Relaxed structures: SrBiAsO6

Biaxial strain was applied to SrBiAsO6 in the (0001) plane. Positive strain is tensile. The atoms and the rest of the lattice relaxed, so that the only stress is the imposed one.

SrBiAsO6 (P312), relaxed in HSE06 (our DFT code):
{"group": "P312", "cell": {"a": 5.218, "c": 5.396}, "sites": [["As", "1d", "1/3", "2/3", 0.5], ["Bi", "1f", "2/3", "1/3", 0.5], ["O", "6l", 0.0344, 0.3937, 0.3005], ["Sr", "1a", 0, 0, 0]]}

SrBiAsO6 (P312), relaxed in r2SCAN+D3(BJ) (our DFT code):
{"group": "P312", "cell": {"a": 5.233, "c": 5.338}, "sites": [["As", "1d", "1/3", "2/3", 0.5], ["Bi", "1f", "2/3", "1/3", 0.5], ["O", "6l", 0.0357, 0.3939, 0.2964], ["Sr", "1a", 0, 0, 0]]}

SrBiAsO6 (P312), -2.4% biaxial strain in the (0001) plane, relaxed in HSE06 (our DFT code):
{"group": "P312", "cell": {"a": 5.093, "c": 5.512}, "sites": [["As", "1d", "1/3", "2/3", 0.5], ["Bi", "1f", "2/3", "1/3", 0.5], ["O", "6l", 0.0344, 0.3888, 0.3027], ["Sr", "1a", 0, 0, 0]]}

SrBiAsO6 (P312), -2.4% biaxial strain in the (0001) plane, relaxed in PBEsol (our DFT code):
{"group": "P312", "cell": {"a": 5.124, "c": 5.477}, "sites": [["As", "1d", "1/3", "2/3", 0.5], ["Bi", "1f", "2/3", "1/3", 0.5], ["O", "6l", 0.0356, 0.3883, 0.2976], ["Sr", "1a", 0, 0, 0]]}

SrBiAsO6 (P312), -2.4% biaxial strain in the (0001) plane, relaxed in r2SCAN (our DFT code):
{"group": "P312", "cell": {"a": 5.117, "c": 5.505}, "sites": [["As", "1d", "1/3", "2/3", 0.5], ["Bi", "1f", "2/3", "1/3", 0.5], ["O", "6l", 0.0356, 0.3888, 0.3006], ["Sr", "1a", 0, 0, 0]]}

SrBiAsO6 (P312), -2.4% biaxial strain in the (0001) plane, relaxed in BLYP (Quantum ESPRESSO):
{"group": "P312", "cell": {"a": 5.27, "c": 5.598}, "sites": [["As", "1d", "1/3", "2/3", 0.5], ["Bi", "1f", "2/3", "1/3", 0.5], ["O", "6l", 0.0342, 0.3888, 0.2975], ["Sr", "1a", 0, 0, 0]]}

SrBiAsO6 (P312), -2.4% biaxial strain in the (0001) plane, relaxed in r2SCAN+D3(BJ) (our DFT code):
{"group": "P312", "cell": {"a": 5.107, "c": 5.466}, "sites": [["As", "1d", "1/3", "2/3", 0.5], ["Bi", "1f", "2/3", "1/3", 0.5], ["O", "6l", 0.0356, 0.3887, 0.2993], ["Sr", "1a", 0, 0, 0]]}

SrBiAsO6 (P312), -1.2% biaxial strain in the (0001) plane, relaxed in HSE06 (our DFT code):
{"group": "P312", "cell": {"a": 5.156, "c": 5.454}, "sites": [["As", "1d", "1/3", "2/3", 0.5], ["Bi", "1f", "2/3", "1/3", 0.5], ["O", "6l", 0.0344, 0.3914, 0.3016], ["Sr", "1a", 0, 0, 0]]}

SrBiAsO6 (P312), -1.2% biaxial strain in the (0001) plane, relaxed in PBEsol (our DFT code):
{"group": "P312", "cell": {"a": 5.187, "c": 5.414}, "sites": [["As", "1d", "1/3", "2/3", 0.5], ["Bi", "1f", "2/3", "1/3", 0.5], ["O", "6l", 0.0357, 0.391, 0.2963], ["Sr", "1a", 0, 0, 0]]}

SrBiAsO6 (P312), -1.2% biaxial strain in the (0001) plane, relaxed in r2SCAN (our DFT code):
{"group": "P312", "cell": {"a": 5.18, "c": 5.442}, "sites": [["As", "1d", "1/3", "2/3", 0.5], ["Bi", "1f", "2/3", "1/3", 0.5], ["O", "6l", 0.0356, 0.3915, 0.2992], ["Sr", "1a", 0, 0, 0]]}

SrBiAsO6 (P312), -1.2% biaxial strain in the (0001) plane, relaxed in BLYP (Quantum ESPRESSO):
{"group": "P312", "cell": {"a": 5.335, "c": 5.542}, "sites": [["As", "1d", "1/3", "2/3", 0.5], ["Bi", "1f", "2/3", "1/3", 0.5], ["O", "6l", 0.0344, 0.3911, 0.2963], ["Sr", "1a", 0, 0, 0]]}

SrBiAsO6 (P312), -1.2% biaxial strain in the (0001) plane, relaxed in r2SCAN+D3(BJ) (our DFT code):
{"group": "P312", "cell": {"a": 5.17, "c": 5.401}, "sites": [["As", "1d", "1/3", "2/3", 0.5], ["Bi", "1f", "2/3", "1/3", 0.5], ["O", "6l", 0.0356, 0.3914, 0.2979], ["Sr", "1a", 0, 0, 0]]}

SrBiAsO6 (P312), +1.2% biaxial strain in the (0001) plane, relaxed in HSE06 (our DFT code):
{"group": "P312", "cell": {"a": 5.281, "c": 5.341}, "sites": [["As", "1d", "1/3", "2/3", 0.5], ["Bi", "1f", "2/3", "1/3", 0.5], ["O", "6l", 0.0344, 0.3958, 0.2994], ["Sr", "1a", 0, 0, 0]]}

SrBiAsO6 (P312), +1.2% biaxial strain in the (0001) plane, relaxed in PBEsol (our DFT code):
{"group": "P312", "cell": {"a": 5.313, "c": 5.293}, "sites": [["As", "1d", "1/3", "2/3", 0.5], ["Bi", "1f", "2/3", "1/3", 0.5], ["O", "6l", 0.0359, 0.3954, 0.2936], ["Sr", "1a", 0, 0, 0]]}

SrBiAsO6 (P312), +1.2% biaxial strain in the (0001) plane, relaxed in r2SCAN (our DFT code):
{"group": "P312", "cell": {"a": 5.306, "c": 5.322}, "sites": [["As", "1d", "1/3", "2/3", 0.5], ["Bi", "1f", "2/3", "1/3", 0.5], ["O", "6l", 0.0359, 0.396, 0.2965], ["Sr", "1a", 0, 0, 0]]}

SrBiAsO6 (P312), +1.2% biaxial strain in the (0001) plane, relaxed in BLYP (Quantum ESPRESSO):
{"group": "P312", "cell": {"a": 5.465, "c": 5.434}, "sites": [["As", "1d", "1/3", "2/3", 0.5], ["Bi", "1f", "2/3", "1/3", 0.5], ["O", "6l", 0.0348, 0.3948, 0.2942], ["Sr", "1a", 0, 0, 0]]}

SrBiAsO6 (P312), +1.2% biaxial strain in the (0001) plane, relaxed in r2SCAN+D3(BJ) (our DFT code):
{"group": "P312", "cell": {"a": 5.295, "c": 5.277}, "sites": [["As", "1d", "1/3", "2/3", 0.5], ["Bi", "1f", "2/3", "1/3", 0.5], ["O", "6l", 0.0359, 0.3959, 0.295], ["Sr", "1a", 0, 0, 0]]}

SrBiAsO6 (P312), +2.4% biaxial strain in the (0001) plane, relaxed in HSE06 (our DFT code):
{"group": "P312", "cell": {"a": 5.344, "c": 5.287}, "sites": [["As", "1d", "1/3", "2/3", 0.5], ["Bi", "1f", "2/3", "1/3", 0.5], ["O", "6l", 0.0346, 0.3976, 0.2983], ["Sr", "1a", 0, 0, 0]]}

SrBiAsO6 (P312), +2.4% biaxial strain in the (0001) plane, relaxed in PBEsol (our DFT code):
{"group": "P312", "cell": {"a": 5.376, "c": 5.235}, "sites": [["As", "1d", "1/3", "2/3", 0.5], ["Bi", "1f", "2/3", "1/3", 0.5], ["O", "6l", 0.0361, 0.3971, 0.2924], ["Sr", "1a", 0, 0, 0]]}

SrBiAsO6 (P312), +2.4% biaxial strain in the (0001) plane, relaxed in r2SCAN (our DFT code):
{"group": "P312", "cell": {"a": 5.369, "c": 5.264}, "sites": [["As", "1d", "1/3", "2/3", 0.5], ["Bi", "1f", "2/3", "1/3", 0.5], ["O", "6l", 0.0361, 0.3977, 0.2952], ["Sr", "1a", 0, 0, 0]]}

SrBiAsO6 (P312), +2.4% biaxial strain in the (0001) plane, relaxed in BLYP (Quantum ESPRESSO):
{"group": "P312", "cell": {"a": 5.53, "c": 5.383}, "sites": [["As", "1d", "1/3", "2/3", 0.5], ["Bi", "1f", "2/3", "1/3", 0.5], ["O", "6l", 0.035, 0.3962, 0.2932], ["Sr", "1a", 0, 0, 0]]}

SrBiAsO6 (P312), +2.4% biaxial strain in the (0001) plane, relaxed in r2SCAN+D3(BJ) (our DFT code):
{"group": "P312", "cell": {"a": 5.358, "c": 5.217}, "sites": [["As", "1d", "1/3", "2/3", 0.5], ["Bi", "1f", "2/3", "1/3", 0.5], ["O", "6l", 0.0361, 0.3977, 0.2936], ["Sr", "1a", 0, 0, 0]]}

SrBiAsO6 (P312), +2.4% biaxial strain in the (0001) plane, other dimensions held, relaxed in HSE06 (our DFT code):
{"group": "P312", "cell": {"a": 5.344, "c": 5.396}, "sites": [["As", "1d", "1/3", "2/3", 0.5], ["Bi", "1f", "2/3", "1/3", 0.5], ["O", "6l", 0.0345, 0.3973, 0.3016], ["Sr", "1a", 0, 0, 0]]}

SrBiAsO6 (P312), +2.4% biaxial strain in the (0001) plane, other dimensions held, relaxed in PBEsol (our DFT code):
{"group": "P312", "cell": {"a": 5.376, "c": 5.353}, "sites": [["As", "1d", "1/3", "2/3", 0.5], ["Bi", "1f", "2/3", "1/3", 0.5], ["O", "6l", 0.0361, 0.3968, 0.296], ["Sr", "1a", 0, 0, 0]]}

SrBiAsO6 (P312), +2.4% biaxial strain in the (0001) plane, other dimensions held, relaxed in r2SCAN (our DFT code):
{"group": "P312", "cell": {"a": 5.369, "c": 5.381}, "sites": [["As", "1d", "1/3", "2/3", 0.5], ["Bi", "1f", "2/3", "1/3", 0.5], ["O", "6l", 0.0361, 0.3974, 0.2989], ["Sr", "1a", 0, 0, 0]]}

SrBiAsO6 (P312), +2.4% biaxial strain in the (0001) plane, other dimensions held, relaxed in BLYP (Quantum ESPRESSO):
{"group": "P312", "cell": {"a": 5.53, "c": 5.487}, "sites": [["As", "1d", "1/3", "2/3", 0.5], ["Bi", "1f", "2/3", "1/3", 0.5], ["O", "6l", 0.035, 0.3961, 0.2962], ["Sr", "1a", 0, 0, 0]]}

SrBiAsO6 (P312), +2.4% biaxial strain in the (0001) plane, other dimensions held, relaxed in r2SCAN+D3(BJ) (our DFT code):
{"group": "P312", "cell": {"a": 5.358, "c": 5.338}, "sites": [["As", "1d", "1/3", "2/3", 0.5], ["Bi", "1f", "2/3", "1/3", 0.5], ["O", "6l", 0.0361, 0.3973, 0.2974], ["Sr", "1a", 0, 0, 0]]}
